Relaxed structures: TiNbV4

One point defect at a time was put into TiNbV4: V-on-Ti antisite; V-on-Nb antisite. The perfect cell has 24 atoms. Its lattice was held, and the atoms relaxed.

TiNbV4 (F-43m), relaxed in optB88-vdW (CP2K):
{"group": "F-43m", "cell": {"a": 7.098}, "sites": [["Nb", "4d", 0.25, 0.25, 0.75], ["Ti", "4a", 0, 0, 0], ["V", "16e", 0.1252, 0.1252, 0.3748]]}

A neutral V-on-Ti antisite in TiNbV4 (F-43m), 24-atom cell, relaxed in r2SCAN (our DFT code):
{"group": "P-43m", "cell": {"a": 7.094}, "sites": [["Nb", "4e", 0.2495, 0.2495, 0.7505], ["Ti", "3c", 0, 0.5, 0.5], ["V", "1a", 0, 0, 0], ["V", "4e", 0.3744, 0.3744, 0.3744], ["V", "12i", 0.1229, 0.1229, 0.3711]]}

A neutral V-on-Ti antisite in TiNbV4 (F-43m), 24-atom cell, relaxed in PBEsol (our DFT code):
{"group": "P-43m", "cell": {"a": 7.035}, "sites": [["Nb", "4e", 0.2494, 0.2494, 0.7506], ["Ti", "3c", 0, 0.5, 0.5], ["V", "1a", 0, 0, 0], ["V", "4e", 0.3745, 0.3745, 0.3745], ["V", "12i", 0.1233, 0.1233, 0.3718]]}

A neutral V-on-Ti antisite in TiNbV4 (F-43m), 24-atom cell, relaxed in optB88-vdW (CP2K):
{"group": "P-43m", "cell": {"a": 7.098}, "sites": [["Nb", "4e", 0.2493, 0.2493, 0.7507], ["Ti", "3c", 0, 0.5, 0.5], ["V", "1a", 0, 0, 0], ["V", "4e", 0.3744, 0.3744, 0.3744], ["V", "12i", 0.1236, 0.1236, 0.372]]}

A neutral V-on-Nb antisite in TiNbV4 (F-43m), 24-atom cell, relaxed in r2SCAN (our DFT code):
{"group": "P-43m", "cell": {"a": 7.094}, "sites": [["Nb", "3d", 0, 0, 0.5], ["Ti", "4e", 0.2508, 0.2508, 0.7492], ["V", "1b", 0.5, 0.5, 0.5], ["V", "4e", 0.1265, 0.1265, 0.1265], ["V", "12i", 0.1308, 0.379, 0.379]]}

A neutral V-on-Nb antisite in TiNbV4 (F-43m), 24-atom cell, relaxed in PBEsol (our DFT code):
{"group": "P-43m", "cell": {"a": 7.035}, "sites": [["Nb", "3d", 0, 0, 0.5], ["Ti", "4e", 0.2512, 0.2512, 0.7488], ["V", "1b", 0.5, 0.5, 0.5], ["V", "4e", 0.126, 0.126, 0.126], ["V", "12i", 0.1301, 0.3783, 0.3783]]}

A neutral V-on-Nb antisite in TiNbV4 (F-43m), 24-atom cell, relaxed in optB88-vdW (CP2K):
{"group": "P-43m", "cell": {"a": 7.098}, "sites": [["Nb", "3d", 0, 0, 0.5], ["Ti", "4e", 0.2513, 0.2513, 0.7487], ["V", "1b", 0.5, 0.5, 0.5], ["V", "4e", 0.1258, 0.1258, 0.1258], ["V", "12i", 0.1299, 0.3783, 0.3783]]}
